Relaxed structures: WSBr

Films of WSBr with (001) faces were cut to different thicknesses. Each has the bulk's composition, and bare surfaces. Indices refer to the conventional cell of the ordered crystal (F-43m). The in-plane lattice was held at the bulk's, and all atoms relaxed.

The (001) surface of WSBr (F-43m), 5.0 Å film, relaxed in PBE (Quantum ESPRESSO):
12
Lattice="7.1108 0 0 0 7.1108 0 0 0 15.6698" pbc="T T F"
S 1.836 0 6.391
S 5.275 0 6.391
Br 1.615 3.555 6.462
Br 5.496 3.555 6.462
W 0 1.425 6.936
W 0 5.686 6.936
W 1.425 0 8.733
W 5.686 0 8.733
Br 3.555 1.615 9.208
Br 3.555 5.496 9.208
S 0 1.836 9.278
S 0 5.275 9.278

The (001) surface of WSBr (F-43m), 10.1 Å film, relaxed in PBE (Quantum ESPRESSO):
24
Lattice="7.1108 0 0 0 7.1108 0 0 0 20.7022" pbc="T T F"
Br 1.608 3.555 6.421
Br 5.503 3.555 6.421
S 1.847 0 6.468
S 5.264 0 6.468
W 0 1.41 6.953
W 0 5.701 6.953
W 1.407 0 8.84
W 5.704 0 8.84
Br 3.555 1.716 9.12
Br 3.555 5.394 9.12
S 0 1.879 9.236
S 0 5.232 9.236
S 1.677 3.555 11.466
S 5.434 3.555 11.466
Br 1.839 0 11.583
Br 5.272 0 11.583
W 3.555 2.149 11.862
W 3.555 4.962 11.862
W 2.146 3.555 13.749
W 4.965 3.555 13.749
S 3.555 1.708 14.235
S 3.555 5.403 14.235
Br 0 1.948 14.281
Br 0 5.163 14.281

The (001) surface of WSBr (F-43m), 15.1 Å film, relaxed in PBE (Quantum ESPRESSO):
36
Lattice="7.1108 0 0 0 7.1108 0 0 0 25.7346" pbc="T T F"
Br 1.608 3.555 6.419
Br 5.503 3.555 6.419
S 1.847 0 6.464
S 5.264 0 6.464
W 0 1.41 6.951
W 0 5.701 6.951
W 1.406 0 8.835
W 5.705 0 8.835
Br 3.555 1.719 9.125
Br 3.555 5.392 9.125
S 0 1.88 9.234
S 0 5.231 9.234
S 1.668 3.555 11.534
S 5.443 3.555 11.534
Br 1.842 0 11.569
Br 5.269 0 11.569
W 3.555 2.167 11.884
W 3.555 4.944 11.884
W 2.167 3.555 13.851
W 4.944 3.555 13.851
S 3.555 1.668 14.201
Br 0 1.842 14.165
Br 0 5.269 14.165
S 3.555 5.443 14.201
S 1.88 0 16.501
S 5.231 0 16.501
Br 1.719 3.555 16.61
Br 5.392 3.555 16.61
W 0 1.406 16.899
W 0 5.705 16.899
W 1.41 0 18.784
W 5.701 0 18.784
Br 3.555 1.608 19.315
S 0 1.847 19.271
S 0 5.264 19.271
Br 3.555 5.503 19.315
